Computed properties of TaCoCu (Imma)

This crystal was modelled from TiCoCu (Imma; itself made from TaCo2 by substitution) by replacing Ti by Ta.

How was it computed?
The geometry is from r2SCAN (our DFT code, 500 eV cutoff) under symmetry constraints. Values from PBEsol (our DFT code) and the machine-learned potential PET-OMat-S follow a separate relaxation.

Computing times, on virtual CPUs of a shared Intel Xeon (Granite Rapids) server
Method | k-points | One run
r2SCAN (our DFT code) | 11×11×11 | 3.2 min on 2 CPUs
r2SCAN (VASP) | 11×11×11 | not given
PBEsol (our DFT code) | 11×11×11 | 2.5 min on 2 CPUs
r2SCAN+rVV10 (our DFT code) | 11×11×11 | 4.1 min on 1 CPU
PET-OMat-S | n/a | under 1 s on 1 CPU
One run is the wall time to compute the 6-atom cell from scratch, at fixed geometry with those k-points, plus any analysis of its bands, orbitals and charges, which differs between methods.

The properties listed below are for a state with no moment on Co. The density of states is a broadened average over interpolated bands, and can be 20% or more from the value at the Fermi level itself. A review of the runs doubts the formation energy from r2SCAN (our DFT code) and r2SCAN+rVV10 (our DFT code), as a missing or small moment may come from starting with too little spin, or none.

Where are the atoms?
The crystal is orthorhombic (Imma). Its primitive cell in extended XYZ format, in Å:
6
Lattice="-2.3559 2.4273 3.369 2.3559 -2.4273 3.369 2.3559 2.4273 -3.369" pbc="T T T"
Ta 0 1.214 0.857
Ta 2.356 1.214 2.512
Co 0 0 3.369
Co 2.356 0 0
Cu 1.178 1.214 -1.684
Cu 1.178 -1.214 1.684

What does the calculation predict?
Property | r2SCAN | PBEsol | PET-OMat-S
Formation energy (eV/atom) | 0.057 | −0.052 | −0.018
Volume per atom (Å³) | 12.84 | 12.69 | 13.19
Bulk modulus (GPa) | n/a | n/a | 189
Density of states at E_F (states/eV per atom) | 1.15 | 1.20 | n/a

It has no band gap in r2SCAN, and the states at the Fermi level are mainly Ta d and Co d.

What is known of its stability?
At 0 K, PET-OMat-S finds it unstable, with imaginary vibration at the zone centre (down to 44i cm⁻¹). In r2SCAN it is unstable against its elements.